Relaxed structures: Al3GaO6

In Al3GaO6, every Ga atom was replaced by Ti, In or Lu. Each began in the structure of Al3GaO6, and the atoms and the lattice relaxed within its symmetry.

Al3InO6 (R3), held on the lattice of Al3GaO6, relaxed in PBEsol:
{"group": "R3", "cell": {"a": 4.831, "c": 13.12}, "sites": [["Al", "3a", 0, 0, 0.149], ["Al", "3a", 0, 0, 0.3543], ["Al", "3a", 0, 0, 0.8455], ["In", "3a", 0, 0, 0.6313], ["O", "9b", 0.0207, 0.6784, 0.4231], ["O", "9b", 0.0746, 0.3549, 0.9168]]}
